Relaxed structures: CdSb

Films of CdSb with (001) faces were cut to different thicknesses. Each has the bulk's composition, and bare surfaces. The in-plane lattice was held at the bulk's, and all atoms relaxed.

CdSb (Pbca), relaxed in PBEsol (VASP):
{"group": "Pbca", "cell": {"a": 6.443, "b": 8.258, "c": 8.547}, "sites": [["Cd", "8c", 0.0462, 0.6196, 0.8674], ["Sb", "8c", 0.1397, 0.0752, 0.105]]}

CdSb (Pbca), relaxed in WC (SIESTA):
{"group": "Pbca", "cell": {"a": 6.448, "b": 8.304, "c": 8.553}, "sites": [["Cd", "8c", 0.0463, 0.6208, 0.8664], ["Sb", "8c", 0.1409, 0.0757, 0.1053]]}

The (001) surface of CdSb (Pbca), 4.3 Å film, relaxed in PBEsol (VASP):
8
Lattice="6.4428 0 0 0 8.2582 0 0 0 15.2644" pbc="T T F"
Sb 0.816 3.778 6.494
Sb 2.405 7.907 6.494
Cd 6.227 1.36 7.243
Cd 3.437 5.489 7.243
Cd 3.006 2.769 8.021
Cd 0.215 6.898 8.021
Sb 4.038 0.351 8.77
Sb 5.627 4.48 8.77

The (001) surface of CdSb (Pbca), 4.3 Å film, relaxed in WC (SIESTA):
8
Lattice="6.4478 0 0 0 8.3028 0 0 0 15.2644" pbc="T T F"
Sb 0.804 3.801 6.468
Sb 2.42 7.953 6.468
Cd 6.248 1.365 7.266
Cd 3.424 5.516 7.266
Cd 3.024 2.786 7.998
Cd 0.2 6.938 7.998
Sb 4.028 0.35 8.796
Sb 5.644 4.501 8.796

The (001) surface of CdSb (Pbca), 8.5 Å film, relaxed in PBEsol (VASP):
16
Lattice="6.4428 0 0 0 8.2582 0 0 0 19.5348" pbc="T T F"
Sb 0.787 3.673 6.57
Sb 2.434 7.802 6.57
Cd 0.146 1.093 7.322
Cd 3.075 5.222 7.322
Sb 4.13 0.65 8.565
Sb 5.535 4.779 8.565
Cd 2.371 2.842 8.904
Cd 0.851 6.971 8.904
Cd 5.592 2.842 10.631
Cd 4.072 6.971 10.631
Sb 0.908 0.65 10.969
Sb 2.313 4.779 10.969
Cd 3.368 1.093 12.213
Cd 6.296 5.222 12.213
Sb 4.009 3.673 12.965
Sb 5.656 7.802 12.965

The (001) surface of CdSb (Pbca), 8.5 Å film, relaxed in WC (SIESTA):
16
Lattice="6.4478 0 0 0 8.3028 0 0 0 19.5348" pbc="T T F"
Sb 0.783 3.689 6.547
Sb 2.441 7.84 6.547
Cd 0.179 1.101 7.373
Cd 3.044 5.253 7.373
Sb 4.134 0.665 8.562
Sb 5.538 4.816 8.562
Cd 2.343 2.848 8.929
Cd 0.881 7 8.929
Cd 5.567 2.848 10.606
Cd 4.105 7 10.606
Sb 0.91 0.665 10.973
Sb 2.314 4.816 10.973
Cd 3.403 1.101 12.162
Cd 6.268 5.253 12.162
Sb 4.007 3.689 12.988
Sb 5.665 7.84 12.988

The (001) surface of CdSb (Pbca), 12.8 Å film, relaxed in PBEsol (VASP):
24
Lattice="6.4428 0 0 0 8.2582 0 0 0 23.8051" pbc="T T F"
Sb 0.793 3.723 6.542
Sb 2.428 7.853 6.542
Cd 0.159 1.174 7.348
Cd 3.062 5.303 7.348
Sb 4.115 0.67 8.558
Sb 5.549 4.799 8.558
Cd 2.476 2.897 8.835
Cd 0.746 7.026 8.835
Cd 6.051 3.109 10.729
Cd 3.614 7.239 10.729
Sb 0.925 0.628 11.012
Sb 2.297 4.757 11.012
Sb 4.146 3.501 12.793
Sb 5.518 7.63 12.793
Cd 2.829 1.02 13.076
Cd 0.392 5.149 13.076
Cd 5.697 1.232 14.97
Cd 3.967 5.361 14.97
Sb 0.893 3.459 15.247
Sb 2.328 7.588 15.247
Cd 3.381 2.956 16.457
Cd 6.284 7.085 16.457
Sb 4.015 0.406 17.263
Sb 5.65 4.535 17.263

The (001) surface of CdSb (Pbca), 12.8 Å film, relaxed in WC (SIESTA):
24
Lattice="6.4478 0 0 0 8.3028 0 0 0 23.8051" pbc="T T F"
Sb 0.771 3.73 6.523
Sb 2.453 7.881 6.523
Cd 0.201 1.165 7.391
Cd 3.023 5.316 7.391
Sb 4.133 0.67 8.566
Sb 5.539 4.821 8.566
Cd 2.454 2.881 8.843
Cd 0.77 7.032 8.843
Cd 6.055 3.109 10.721
Cd 3.616 7.26 10.721
Sb 0.94 0.628 11.008
Sb 2.284 4.779 11.008
Sb 4.164 3.524 12.797
Sb 5.508 7.675 12.797
Cd 2.831 1.042 13.084
Cd 0.392 5.194 13.084
Cd 5.678 1.27 14.962
Cd 3.994 5.422 14.962
Sb 0.909 3.481 15.239
Sb 2.315 7.633 15.239
Cd 3.425 2.987 16.414
Cd 6.247 7.138 16.414
Sb 3.994 0.422 17.282
Sb 5.677 4.573 17.282

The (001) surface of CdSb (Pbca), 17.1 Å film, relaxed in PBEsol (VASP):
32
Lattice="6.4428 0 0 0 8.2582 0 0 0 28.0755" pbc="T T F"
Sb 0.778 3.689 6.55
Sb 2.444 7.818 6.55
Cd 0.171 1.128 7.343
Cd 3.05 5.257 7.343
Sb 4.126 0.655 8.557
Sb 5.538 4.784 8.557
Cd 2.459 2.867 8.854
Cd 0.763 6.996 8.854
Cd 6.005 3.063 10.708
Cd 3.66 7.192 10.708
Sb 0.946 0.622 11.003
Sb 2.275 4.752 11.003
Sb 4.102 3.523 12.805
Sb 5.563 7.653 12.805
Cd 2.963 0.968 12.991
Cd 0.259 5.097 12.991
Cd 6.184 0.968 15.085
Cd 3.48 5.097 15.085
Sb 0.88 3.523 15.271
Sb 2.341 7.653 15.271
Sb 4.167 0.622 17.073
Sb 5.497 4.752 17.073
Cd 2.783 3.063 17.368
Cd 0.438 7.192 17.368
Cd 5.68 2.867 19.222
Cd 3.984 6.996 19.222
Sb 0.905 0.655 19.519
Sb 2.317 4.784 19.519
Cd 3.392 1.128 20.732
Cd 6.272 5.257 20.732
Sb 3.999 3.689 21.525
Sb 5.665 7.818 21.525

The (001) surface of CdSb (Pbca), 17.1 Å film, relaxed in WC (SIESTA):
32
Lattice="6.4478 0 0 0 8.3028 0 0 0 28.0755" pbc="T T F"
Sb 0.756 3.712 6.533
Sb 2.468 7.863 6.533
Cd 0.213 1.139 7.396
Cd 3.011 5.29 7.396
Sb 4.143 0.666 8.57
Sb 5.528 4.818 8.57
Cd 2.444 2.865 8.857
Cd 0.78 7.016 8.857
Cd 6.027 3.079 10.706
Cd 3.645 7.231 10.706
Sb 0.949 0.622 11.006
Sb 2.275 4.773 11.006
Sb 4.124 3.532 12.81
Sb 5.548 7.683 12.81
Cd 2.951 0.99 13.009
Cd 0.273 5.142 13.009
Cd 6.175 0.99 15.067
Cd 3.497 5.142 15.067
Sb 0.9 3.532 15.266
Sb 2.324 7.683 15.266
Sb 4.173 0.622 17.07
Sb 5.499 4.773 17.07
Cd 2.803 3.079 17.37
Cd 0.421 7.231 17.37
Cd 5.668 2.865 19.218
Cd 4.003 7.016 19.218
Sb 0.919 0.666 19.506
Sb 2.304 4.818 19.506
Cd 3.437 1.139 20.679
Cd 6.234 5.29 20.679
Sb 3.98 3.712 21.543
Sb 5.691 7.863 21.543
